Relaxed structures: Nb2Ru3Co3

A uniaxial stress strained Nb2Ru3Co3 along [100]. Positive strain is tensile. The atoms and the rest of the lattice relaxed, so that the only stress is the imposed one.

Nb2Ru3Co3 (P-4m2), relaxed in r2SCAN (VASP):
{"group": "P-4m2", "cell": {"a": 3.766, "c": 7.443}, "sites": [["Co", "1c", 0.5, 0.5, 0.5], ["Co", "2g", 0, 0.5, 0.7429], ["Nb", "1a", 0, 0, 0], ["Nb", "1d", 0, 0, 0.5], ["Ru", "1b", 0.5, 0.5, 0], ["Ru", "2g", 0, 0.5, 0.2564]]}

Nb2Ru3Co3 (P-4m2), -1% uniaxial strain along [100], relaxed in PBEsol (VASP):
{"group": "Pmm2", "cell": {"a": 3.704, "b": 3.756, "c": 7.436}, "sites": [["Co", "1b", 0, 0.5, 0.7436], ["Co", "1c", 0.5, 0, 0.2562], ["Co", "1d", 0.5, 0.5, 0.4999], ["Nb", "1a", 0, 0, 0.0003], ["Nb", "1a", 0, 0, 0.4997], ["Ru", "1b", 0, 0.5, 0.2563], ["Ru", "1c", 0.5, 0, 0.7439], ["Ru", "1d", 0.5, 0.5, 0.0001]]}

Nb2Ru3Co3 (P-4m2), -0.5% uniaxial strain along [100], relaxed in PBEsol (VASP):
{"group": "Pmm2", "cell": {"a": 3.722, "b": 3.749, "c": 7.422}, "sites": [["Co", "1b", 0, 0.5, 0.7437], ["Co", "1c", 0.5, 0, 0.2563], ["Co", "1d", 0.5, 0.5, 0.5], ["Nb", "1a", 0, 0, 0.0001], ["Nb", "1a", 0, 0, 0.4998], ["Ru", "1b", 0, 0.5, 0.2562], ["Ru", "1c", 0.5, 0, 0.7439], ["Ru", "1d", 0.5, 0.5, 0]]}

Nb2Ru3Co3 (P-4m2), +0.5% uniaxial strain along [100], relaxed in PBEsol (VASP):
{"group": "Pmm2", "cell": {"a": 3.733, "b": 3.76, "c": 7.396}, "sites": [["Co", "1b", 0, 0.5, 0.7436], ["Co", "1c", 0.5, 0, 0.2563], ["Co", "1d", 0.5, 0.5, 0.5], ["Nb", "1a", 0, 0, 0.0002], ["Nb", "1a", 0, 0, 0.4998], ["Ru", "1b", 0, 0.5, 0.2562], ["Ru", "1c", 0.5, 0, 0.7439], ["Ru", "1d", 0.5, 0.5, 0.0001]]}

Nb2Ru3Co3 (P-4m2), +1% uniaxial strain along [100], relaxed in PBEsol (VASP):
{"group": "Pmm2", "cell": {"a": 3.726, "b": 3.779, "c": 7.384}, "sites": [["Co", "1b", 0, 0.5, 0.7436], ["Co", "1c", 0.5, 0, 0.2562], ["Co", "1d", 0.5, 0.5, 0.4999], ["Nb", "1a", 0, 0, 0.0003], ["Nb", "1a", 0, 0, 0.4997], ["Ru", "1b", 0, 0.5, 0.2563], ["Ru", "1c", 0.5, 0, 0.744], ["Ru", "1d", 0.5, 0.5, 0.0001]]}

Nb2Ru3Co3 (P-4m2), +1% uniaxial strain along [100], relaxed in r2SCAN (VASP):
{"group": "Pmm2", "cell": {"a": 3.75, "b": 3.803, "c": 7.419}, "sites": [["Co", "1b", 0, 0.5, 0.7428], ["Co", "1c", 0.5, 0, 0.257], ["Co", "1d", 0.5, 0.5, 0.4999], ["Nb", "1a", 0, 0, 0.0002], ["Nb", "1a", 0, 0, 0.4997], ["Ru", "1b", 0, 0.5, 0.2565], ["Ru", "1c", 0.5, 0, 0.7437], ["Ru", "1d", 0.5, 0.5, 0.0002]]}

Nb2Ru3Co3 (P-4m2), +1% uniaxial strain along [100], other dimensions held, relaxed in PBEsol (VASP):
{"group": "Pmm2", "cell": {"a": 3.741, "b": 3.779, "c": 7.408}, "sites": [["Co", "1b", 0, 0.5, 0.7437], ["Co", "1c", 0.5, 0, 0.2562], ["Co", "1d", 0.5, 0.5, 0.4999], ["Nb", "1a", 0, 0, 0.0002], ["Nb", "1a", 0, 0, 0.4998], ["Ru", "1b", 0, 0.5, 0.2561], ["Ru", "1c", 0.5, 0, 0.744], ["Ru", "1d", 0.5, 0.5, 0.0001]]}
